Relaxed structures: Zr3TaWC5

In Zr3TaWC5, one Zr atom in 12 (site 3 of 3) was replaced by V or Hf. All runs used one cell of 40 atoms, in which the atoms and the lattice relaxed.

Zr3TaWC5 (R3m), relaxed in r2SCAN:
{"group": "R3m", "cell": {"a": 3.244, "c": 39.607}, "sites": [["C", "3a", 0, 0, 0.1988], ["C", "3a", 0, 0, 0.4021], ["C", "3a", 0, 0, 0.5952], ["C", "3a", 0, 0, 0.8052], ["C", "3a", 0, 0, 0.9986], ["Ta", "3a", 0, 0, 0.8968], ["W", "3a", 0, 0, 0.5021], ["Zr", "3a", 0, 0, 0.1028], ["Zr", "3a", 0, 0, 0.298], ["Zr", "3a", 0, 0, 0.7003]]}

Zr3TaWC5 (R3m), relaxed in PBEsol:
{"group": "R3m", "cell": {"a": 3.22, "c": 39.341}, "sites": [["C", "3a", 0, 0, 0.1987], ["C", "3a", 0, 0, 0.402], ["C", "3a", 0, 0, 0.5954], ["C", "3a", 0, 0, 0.8051], ["C", "3a", 0, 0, 0.9987], ["Ta", "3a", 0, 0, 0.897], ["W", "3a", 0, 0, 0.5019], ["Zr", "3a", 0, 0, 0.1028], ["Zr", "3a", 0, 0, 0.298], ["Zr", "3a", 0, 0, 0.7003]]}

Zr3TaWC5 (R3m), relaxed in HSE06:
{"group": "R3m", "cell": {"a": 3.229, "c": 39.424}, "sites": [["C", "3a", 0, 0, 0.0013], ["C", "3a", 0, 0, 0.1949], ["C", "3a", 0, 0, 0.4046], ["C", "3a", 0, 0, 0.5979], ["C", "3a", 0, 0, 0.8013], ["Ta", "3a", 0, 0, 0.1032], ["W", "3a", 0, 0, 0.4979], ["Zr", "3a", 0, 0, 0.2997], ["Zr", "3a", 0, 0, 0.7019], ["Zr", "3a", 0, 0, 0.8972]]}

V substituting for Zr (site 3 of 3) in Zr3TaWC5 (R3m), 1 in 12, relaxed in r2SCAN:
{"group": "R3m", "cell": {"a": 6.465, "c": 39.457}, "sites": [["C", "3a", 0, 0, 0.2015], ["C", "3a", 0, 0, 0.4018], ["C", "3a", 0, 0, 0.5954], ["C", "3a", 0, 0, 0.8064], ["C", "3a", 0, 0, 0.9982], ["C", "9b", 0.0013, 0.5007, 0.1989], ["C", "9b", 0.0024, 0.5012, 0.8044], ["C", "9b", 0.0026, 0.5013, 0.4015], ["C", "9b", 0.0164, 0.5082, 0.997], ["C", "9b", 0.1693, 0.3386, 0.9296], ["Ta", "3a", 0, 0, 0.8936], ["Ta", "9b", 0.0104, 0.5052, 0.8986], ["V", "3a", 0, 0, 0.3032], ["W", "3a", 0, 0, 0.505], ["W", "9b", 0.1825, 0.365, 0.835], ["Zr", "3a", 0, 0, 0.1005], ["Zr", "3a", 0, 0, 0.6992], ["Zr", "9b", 0.1671, 0.3343, 0.4364], ["Zr", "9b", 0.1672, 0.3344, 0.0331], ["Zr", "9b", 0.1681, 0.3363, 0.6305]]}

V substituting for Zr (site 3 of 3) in Zr3TaWC5 (R3m), 1 in 12, relaxed in PBEsol:
{"group": "R3m", "cell": {"a": 6.413, "c": 39.172}, "sites": [["C", "3a", 0, 0, 0.0016], ["C", "3a", 0, 0, 0.1934], ["C", "3a", 0, 0, 0.4045], ["C", "3a", 0, 0, 0.5983], ["C", "3a", 0, 0, 0.7988], ["C", "9b", 0.0061, 0.503, 0.4033], ["C", "9b", 0.1667, 0.3334, 0.1345], ["C", "9b", 0.167, 0.334, 0.5291], ["C", "9b", 0.1679, 0.3358, 0.9319], ["C", "9b", 0.1746, 0.3492, 0.3363], ["Ta", "3a", 0, 0, 0.105], ["Ta", "9b", 0.171, 0.342, 0.4348], ["V", "3a", 0, 0, 0.6978], ["W", "3a", 0, 0, 0.496], ["W", "9b", 0.0271, 0.5136, 0.4982], ["Zr", "3a", 0, 0, 0.3009], ["Zr", "3a", 0, 0, 0.899], ["Zr", "9b", 0.0008, 0.5004, 0.8972], ["Zr", "9b", 0.001, 0.5005, 0.3003], ["Zr", "9b", 0.0023, 0.5011, 0.7026]]}

V substituting for Zr (site 3 of 3) in Zr3TaWC5 (R3m), 1 in 12, relaxed in HSE06:
{"group": "R3m", "cell": {"a": 6.434, "c": 39.275}, "sites": [["C", "3a", 0, 0, 0.0018], ["C", "3a", 0, 0, 0.1936], ["C", "3a", 0, 0, 0.4045], ["C", "3a", 0, 0, 0.5981], ["C", "3a", 0, 0, 0.7985], ["C", "9b", 0.0055, 0.5027, 0.4035], ["C", "9b", 0.1671, 0.3342, 0.1346], ["C", "9b", 0.1679, 0.3358, 0.5291], ["C", "9b", 0.168, 0.3361, 0.9319], ["C", "9b", 0.1758, 0.3516, 0.3364], ["Ta", "3a", 0, 0, 0.1061], ["Ta", "9b", 0.1716, 0.3432, 0.4349], ["V", "3a", 0, 0, 0.6966], ["W", "3a", 0, 0, 0.4954], ["W", "9b", 0.0314, 0.5157, 0.4982], ["Zr", "3a", 0, 0, 0.3008], ["Zr", "3a", 0, 0, 0.8995], ["Zr", "9b", 0.0009, 0.5005, 0.3001], ["Zr", "9b", 0.0012, 0.5006, 0.897], ["Zr", "9b", 0.0032, 0.5016, 0.7027]]}

Hf substituting for Zr (site 3 of 3) in Zr3TaWC5 (R3m), 1 in 12, relaxed in r2SCAN:
{"group": "R3m", "cell": {"a": 6.491, "c": 39.595}, "sites": [["C", "3a", 0, 0, 0.1978], ["C", "3a", 0, 0, 0.4016], ["C", "3a", 0, 0, 0.5956], ["C", "3a", 0, 0, 0.8024], ["C", "3a", 0, 0, 0.9986], ["C", "9b", 0.0018, 0.5009, 0.9983], ["C", "9b", 0.0029, 0.5014, 0.1997], ["C", "9b", 0.1674, 0.3348, 0.7354], ["C", "9b", 0.1683, 0.3366, 0.9287], ["C", "9b", 0.1697, 0.3394, 0.1391], ["Hf", "3a", 0, 0, 0.2978], ["Ta", "3a", 0, 0, 0.8987], ["Ta", "9b", 0.1681, 0.3361, 0.2297], ["W", "3a", 0, 0, 0.499], ["W", "9b", 0.0345, 0.5172, 0.5032], ["Zr", "3a", 0, 0, 0.1049], ["Zr", "3a", 0, 0, 0.6999], ["Zr", "9b", 0.0006, 0.5003, 0.2982], ["Zr", "9b", 0.0007, 0.5003, 0.7003], ["Zr", "9b", 0.1675, 0.335, 0.4352]]}

Hf substituting for Zr (site 3 of 3) in Zr3TaWC5 (R3m), 1 in 12, relaxed in PBEsol:
{"group": "R3m", "cell": {"a": 6.441, "c": 39.325}, "sites": [["C", "3a", 0, 0, 0.0013], ["C", "3a", 0, 0, 0.1977], ["C", "3a", 0, 0, 0.4042], ["C", "3a", 0, 0, 0.5983], ["C", "3a", 0, 0, 0.8026], ["C", "9b", 0.0014, 0.5007, 0.598], ["C", "9b", 0.003, 0.5015, 0.1943], ["C", "9b", 0.0034, 0.5017, 0.4045], ["C", "9b", 0.1675, 0.3351, 0.3349], ["C", "9b", 0.1677, 0.3355, 0.1337], ["Hf", "3a", 0, 0, 0.7021], ["Ta", "3a", 0, 0, 0.1016], ["Ta", "9b", 0.0029, 0.5015, 0.1033], ["W", "3a", 0, 0, 0.4999], ["W", "9b", 0.1816, 0.3632, 0.8307], ["Zr", "3a", 0, 0, 0.3], ["Zr", "3a", 0, 0, 0.8955], ["Zr", "9b", 0.0011, 0.5005, 0.8979], ["Zr", "9b", 0.1669, 0.3338, 0.0352], ["Zr", "9b", 0.1669, 0.3339, 0.633]]}

Hf substituting for Zr (site 3 of 3) in Zr3TaWC5 (R3m), 1 in 12, relaxed in HSE06:
{"group": "R3m", "cell": {"a": 6.463, "c": 39.429}, "sites": [["C", "3a", 0, 0, 0.0014], ["C", "3a", 0, 0, 0.1978], ["C", "3a", 0, 0, 0.4043], ["C", "3a", 0, 0, 0.5983], ["C", "3a", 0, 0, 0.8025], ["C", "9b", 0.0016, 0.5008, 0.5979], ["C", "9b", 0.0027, 0.5014, 0.4046], ["C", "9b", 0.0052, 0.5026, 0.1943], ["C", "9b", 0.1672, 0.3344, 0.3349], ["C", "9b", 0.1677, 0.3355, 0.1337], ["Hf", "3a", 0, 0, 0.7021], ["Ta", "3a", 0, 0, 0.1013], ["Ta", "9b", 0.0029, 0.5014, 0.1037], ["W", "3a", 0, 0, 0.5005], ["W", "9b", 0.1837, 0.3673, 0.8304], ["Zr", "3a", 0, 0, 0.3], ["Zr", "3a", 0, 0, 0.8952], ["Zr", "9b", 0.0014, 0.5007, 0.898], ["Zr", "9b", 0.167, 0.334, 0.633], ["Zr", "9b", 0.167, 0.334, 0.035]]}
